Crystal record: HfMoN2O2 (C2/m)

The starting structure is that of TaNO (C2/m), with Ta replaced by equal parts of Hf and Mo in one ordered arrangement.

How was it computed?
The geometry is from r2SCAN (VASP, 520 eV cutoff) under symmetry constraints. Single-point runs followed with the hybrid HSE06@PBE (GPAW). Values from PBEsol (VASP) follow a separate relaxation.

Computing times, on virtual CPUs of a shared Intel Xeon server
Method | k-points | One run
r2SCAN (VASP) | 7×7×4 | not given
r2SCAN (GPAW) | 7×7×4 | 17 min on 8 CPUs
PBEsol (VASP) | 7×7×4 | not given
LAK (VASP) | 7×7×4 | not given
HSE06@PBE (GPAW) | 4×4×2 | 8.3 min on 4 CPUs
One run is the wall time to compute the 12-atom cell from scratch, at fixed geometry with those k-points, plus any analysis of its bands, orbitals and charges, which differs between methods.

Where are the atoms?
The crystal is monoclinic (C2/m). Its primitive cell in extended XYZ format, in Å:
12
Lattice="6.4753 -1.9576 0.0123 6.4753 1.9576 0.0123 -2.0087 0 6.5325" pbc="T T T"
N 9.385 0 0.956
N 1.557 0 5.602
N 5.594 0 0.975
N 5.348 0 5.582
O 7.3 0 3.223
O 3.642 0 3.334
O 9.725 0 5.241
O 1.217 0 1.316
Mo 7.304 0 1.436
Mo 3.638 0 5.121
Hf 3.491 0 1.254
Hf 7.451 0 5.304

Hf has 4 N at 2.07 to 2.19 and 2 O at 2.09 to 2.28 Å; Mo has 3 N at 1.77 to 2.39 and 3 O at 1.79 to 2.00 Å.

What does the calculation predict?
Property | r2SCAN | HSE06@PBE | PBEsol
Band gap (eV) | 0.97 | 1.94 | 0.69
Formation energy (eV/atom) | −1.818 | n/a | −1.689
Volume per atom (Å³) | 13.81 | n/a | 13.64
Harmonic-mean electron mass (m_e) | 0.792 | n/a | 0.699
Harmonic-mean hole mass (m_e) | 1.75 | n/a | n/a
Highest TO phonon at Γ (cm⁻¹) | n/a | n/a | 939

In r2SCAN the gap is indirect; the valence edge is mainly N p; the conduction edge is mainly Mo d.

What is known of its stability?
At 0 K, PBEsol finds it unstable, with imaginary vibration at the zone centre (down to 161i cm⁻¹).